Relaxed structures: Pt3Sn

In Pt3Sn, one Sn atom in 8 was replaced by Ni or Pd. All runs used one cell of 32 atoms, in which the atoms and the lattice relaxed.

Pt3Sn (Pm-3m), relaxed in vdW-DF3-opt2 (Quantum ESPRESSO):
{"group": "Pm-3m", "cell": {"a": 4.031}, "sites": [["Pt", "3c", 0, 0.5, 0.5], ["Sn", "1a", 0, 0, 0]]}

Ni substituting for Sn in Pt3Sn (Pm-3m), 1 in 8, spin-polarized, relaxed in r2SCAN (our DFT code):
{"group": "Pm-3m", "cell": {"a": 8.011}, "sites": [["Ni", "1a", 0, 0, 0], ["Pt", "12i", 0, 0.2457, 0.2457], ["Pt", "12j", 0.249, 0.249, 0.5], ["Sn", "1b", 0.5, 0.5, 0.5], ["Sn", "3c", 0, 0.5, 0.5], ["Sn", "3d", 0, 0, 0.5]]}

Ni substituting for Sn in Pt3Sn (Pm-3m), 1 in 8, spin-polarized, relaxed in PBEsol (our DFT code):
{"group": "Pm-3m", "cell": {"a": 7.971}, "sites": [["Ni", "1a", 0, 0, 0], ["Pt", "12i", 0, 0.2455, 0.2455], ["Pt", "12j", 0.2489, 0.2489, 0.5], ["Sn", "1b", 0.5, 0.5, 0.5], ["Sn", "3c", 0, 0.5, 0.5], ["Sn", "3d", 0, 0, 0.5]]}

Ni substituting for Sn in Pt3Sn (Pm-3m), 1 in 8, spin-polarized, relaxed in r2SCAN+rVV10 (our DFT code):
{"group": "Pm-3m", "cell": {"a": 7.979}, "sites": [["Ni", "1a", 0, 0, 0], ["Pt", "12i", 0, 0.2458, 0.2458], ["Pt", "12j", 0.249, 0.249, 0.5], ["Sn", "1b", 0.5, 0.5, 0.5], ["Sn", "3c", 0, 0.5, 0.5], ["Sn", "3d", 0, 0, 0.5]]}

Ni substituting for Sn in Pt3Sn (Pm-3m), 1 in 8, spin-polarized, relaxed in HSE06 (our DFT code) (doubtful):
{"group": "Pm-3m", "cell": {"a": 7.991}, "sites": [["Ni", "1a", 0, 0, 0], ["Pt", "12i", 0, 0.246, 0.246], ["Pt", "12j", 0.2492, 0.2492, 0.5], ["Sn", "1b", 0.5, 0.5, 0.5], ["Sn", "3c", 0, 0.5, 0.5], ["Sn", "3d", 0, 0, 0.5]]}

Pd substituting for Sn in Pt3Sn (Pm-3m), 1 in 8, relaxed in r2SCAN (our DFT code):
{"group": "Pm-3m", "cell": {"a": 8.026}, "sites": [["Pd", "1a", 0, 0, 0], ["Pt", "12i", 0, 0.2494, 0.2494], ["Pt", "12j", 0.2498, 0.2498, 0.5], ["Sn", "1b", 0.5, 0.5, 0.5], ["Sn", "3c", 0, 0.5, 0.5], ["Sn", "3d", 0, 0, 0.5]]}

Pd substituting for Sn in Pt3Sn (Pm-3m), 1 in 8, relaxed in PBEsol (our DFT code):
{"group": "Pm-3m", "cell": {"a": 7.986}, "sites": [["Pd", "1a", 0, 0, 0], ["Pt", "12i", 0, 0.2489, 0.2489], ["Pt", "12j", 0.2496, 0.2496, 0.5], ["Sn", "1b", 0.5, 0.5, 0.5], ["Sn", "3c", 0, 0.5, 0.5], ["Sn", "3d", 0, 0, 0.5]]}

Pd substituting for Sn in Pt3Sn (Pm-3m), 1 in 8, relaxed in vdW-DF3-opt2 (Quantum ESPRESSO):
{"group": "Pm-3m", "cell": {"a": 8.037}, "sites": [["Pd", "1a", 0, 0, 0], ["Pt", "12i", 0, 0.2492, 0.2492], ["Pt", "12j", 0.2497, 0.2497, 0.5], ["Sn", "1b", 0.5, 0.5, 0.5], ["Sn", "3c", 0, 0.5, 0.5], ["Sn", "3d", 0, 0, 0.5]]}

Pd substituting for Sn in Pt3Sn (Pm-3m), 1 in 8, relaxed in r2SCAN+rVV10 (our DFT code):
{"group": "Pm-3m", "cell": {"a": 7.994}, "sites": [["Pd", "1a", 0, 0, 0], ["Pt", "12i", 0, 0.2494, 0.2494], ["Pt", "12j", 0.2498, 0.2498, 0.5], ["Sn", "1b", 0.5, 0.5, 0.5], ["Sn", "3c", 0, 0.5, 0.5], ["Sn", "3d", 0, 0, 0.5]]}

Pd substituting for Sn in Pt3Sn (Pm-3m), 1 in 8, relaxed in HSE06 (our DFT code):
{"group": "Pm-3m", "cell": {"a": 8.003}, "sites": [["Pd", "1a", 0, 0, 0], ["Pt", "12i", 0, 0.2499, 0.2499], ["Pt", "12j", 0.25, 0.25, 0.5], ["Sn", "1b", 0.5, 0.5, 0.5], ["Sn", "3c", 0, 0.5, 0.5], ["Sn", "3d", 0, 0, 0.5]]}
